Trigonal Hf2W3Mn from first principles

This crystal was derived from Hf2Cr3Mn (R-3m) by replacing Cr by W.

Method
Structure relaxed by r2SCAN in our DFT code. Relaxed separately: the hybrid HSE06 (our DFT code), PBEsol (our DFT code) and the machine-learned potential MACE-MPA-0.

Computing times, on virtual CPUs of a shared AMD EPYC server
Method | k-points | One run
r2SCAN (our DFT code) | 9×9×9 | 58 s on 1 CPU
r2SCAN (VASP) | 9×9×9 | not given
PBEsol (our DFT code) | 9×9×9 | 39 s on 1 CPU
SCAN (VASP) | 9×9×9 | not given
HSE06 (our DFT code) | 7×7×7 | 38 s on 6 CPUs
MACE-MPA-0 | n/a | under 1 s on 1 CPU
One run is the wall time to compute the 6-atom cell from scratch, at fixed geometry with those k-points, plus any analysis of its bands, orbitals and charges, which differs between methods.

The properties listed below are for a state with no moment on Mn. The formation energy's elemental references include antiferromagnetic fcc Mn. HSE06 tends to make a metal's bands too wide and its moments too large, so a GGA is often nearer to measurement. The density of states is a broadened average over interpolated bands, and can be 20% or more from the value at the Fermi level itself.

Structure
{"space_group": "R-3m (No. 166, hexagonal axes)", "abc_angstrom": [5.317, 5.317, 12.571], "angles": [90, 90, 120], "sites": [["W", "9d", 0, 0.5, 0.5], ["Mn", "3a", 0, 0, 0], ["Hf", "6c", 0, 0, 0.3743]]}

Properties
Formation energy (eV/atom): r2SCAN gives −0.088, HSE06 gives 0.183, PBEsol gives −0.163, MACE-MPA-0 gives −0.194
Volume per atom (Å³): r2SCAN gives 17.10, HSE06 gives 17.06, PBEsol gives 16.80, MACE-MPA-0 gives 17.49
Bulk modulus (GPa): HSE06 gives 233, PBEsol gives 231, MACE-MPA-0 gives 232
Density of states at E_F (states/eV per atom): r2SCAN gives 0.49, HSE06 gives 0.36, PBEsol gives 0.57
Shear modulus (GPa): HSE06 gives 103, PBEsol gives 91, MACE-MPA-0 gives 92
Debye temperature from elasticity (K): HSE06 gives 332, PBEsol gives 311, MACE-MPA-0 gives 315
Highest phonon at Γ (cm⁻¹): r2SCAN gives 296, HSE06 gives 286, PBEsol gives 306, MACE-MPA-0 gives 262

It has no band gap in r2SCAN, and the states at the Fermi level are mainly W d and Mn d. It has none in HSE06 either.

Stability
At 0 K, r2SCAN finds no imaginary vibration at the zone centre.